Relaxed structures: Y6NiIn2

One point defect at a time was put into Y6NiIn2: Y vacancy (14-fold site); Y interstitial. The perfect cell has 27 atoms. Its lattice was held, and the atoms relaxed.

Y6NiIn2 (P-62m), relaxed in r2SCAN:
{"group": "P-62m", "cell": {"a": 8.735, "c": 3.77}, "sites": [["In", "2d", "1/3", "2/3", 0.5], ["Ni", "1a", 0, 0, 0], ["Y", "3f", 0, 0.4004, 0], ["Y", "3g", 0, 0.7656, 0.5]]}

Y6NiIn2 (P-62m), relaxed in PBEsol:
{"group": "P-62m", "cell": {"a": 8.622, "c": 3.684}, "sites": [["In", "2d", "1/3", "2/3", 0.5], ["Ni", "1a", 0, 0, 0], ["Y", "3f", 0, 0.3999, 0], ["Y", "3g", 0, 0.7638, 0.5]]}

A neutral Y vacancy (14-fold site) in Y6NiIn2 (P-62m), 27-atom cell, relaxed in r2SCAN (doubtful: the result may have an error that comes from the set-up or the analysis):
{"group": "Amm2", "cell": {"a": 11.31, "b": 15.129, "c": 8.735}, "sites": [["In", "4d", 0, 0.1831, 0.5191], ["In", "8f", 0.3254, 0.1721, 0.5088], ["Ni", "2b", 0.5, 0, 0.9705], ["Ni", "4c", 0.166, 0, 0.0309], ["Y", "2b", 0.5, 0, 0.5964], ["Y", "4c", 0.1562, 0, 0.5556], ["Y", "4c", 0.3505, 0, 0.2278], ["Y", "4d", 0, 0.1129, 0.8716], ["Y", "4e", 0.5, 0.2033, 0.2054], ["Y", "8f", 0.1595, 0.1781, 0.2067], ["Y", "8f", 0.3278, 0.1166, 0.8785]]}

A neutral Y vacancy (14-fold site) in Y6NiIn2 (P-62m), 27-atom cell, relaxed in PBEsol (doubtful: the result may have an error that comes from the set-up or the analysis):
{"group": "Amm2", "cell": {"a": 11.053, "b": 14.934, "c": 8.622}, "sites": [["In", "4e", 0.5, 0.1834, 0.4827], ["In", "8f", 0.1755, 0.1731, 0.4901], ["Ni", "2a", 0, 0, 0.0255], ["Ni", "4c", 0.3384, 0, 0.9683], ["Y", "2a", 0, 0, 0.4023], ["Y", "4c", 0.1497, 0, 0.7695], ["Y", "4c", 0.3437, 0, 0.4459], ["Y", "4d", 0, 0.2027, 0.793], ["Y", "4e", 0.5, 0.1134, 0.1319], ["Y", "8f", 0.1719, 0.1168, 0.1214], ["Y", "8f", 0.3416, 0.1765, 0.7949]]}

A neutral Y interstitial in Y6NiIn2 (P-62m), 27-atom cell, relaxed in r2SCAN:
28
Lattice="8.735 0 0 -4.3675 7.5647 0 0 0 11.3102" pbc="T T T"
Ni 6.124 1.006 0
Y -1.559 3.376 0
Y 2.579 4.59 0
Y -0.685 7.367 0
Y 4.341 7.531 0
In 4.498 2.467 1.736
Y 1.244 1.98 2.087
In 0.083 4.995 2.242
Y -3.168 5.575 2.195
Y 2.187 7.381 2.313
Ni 0.199 0.043 3.749
Y 3.462 0.048 3.82
Y 7.032 2.906 3.804
Y 2.816 4.386 3.809
Y 1.08 1.807 5.655
In 4.506 2.43 5.655
In 0.099 5.03 5.655
Y -3.228 5.737 5.655
Y 2.449 7.47 5.655
Y 3.462 0.048 7.49
Y 7.032 2.906 7.506
Y 2.816 4.386 7.501
Ni 0.199 0.043 7.561
Y 2.187 7.381 8.997
In 0.083 4.995 9.069
Y -3.168 5.575 9.115
Y 1.244 1.98 9.224
In 4.498 2.467 9.574

A neutral Y interstitial in Y6NiIn2 (P-62m), 27-atom cell, relaxed in PBEsol:
28
Lattice="8.6221 0 0 -4.3111 7.467 0 0 0 11.053" pbc="T T T"
Y 8.6 0.016 0
Ni 6.001 0.963 0
Y -1.514 3.29 0
Y 2.551 4.573 0
Y -0.725 7.277 0
In 4.437 2.447 1.695
Y 1.25 1.973 2.067
Y -3.133 5.492 2.141
In 0.073 4.937 2.17
Y 2.147 7.268 2.281
Ni 0.19 0.038 3.665
Y 3.427 0.034 3.74
Y 6.96 2.858 3.709
Y 2.767 4.339 3.747
Y 1.095 1.793 5.527
In 4.46 2.399 5.527
In 0.092 4.958 5.527
Y -3.179 5.647 5.527
Y 2.425 7.382 5.527
Y 3.427 0.034 7.313
Y 6.96 2.858 7.344
Y 2.767 4.339 7.306
Ni 0.19 0.038 7.388
Y 2.147 7.268 8.772
In 0.073 4.937 8.883
Y -3.133 5.492 8.912
Y 1.25 1.973 8.986
In 4.437 2.447 9.358
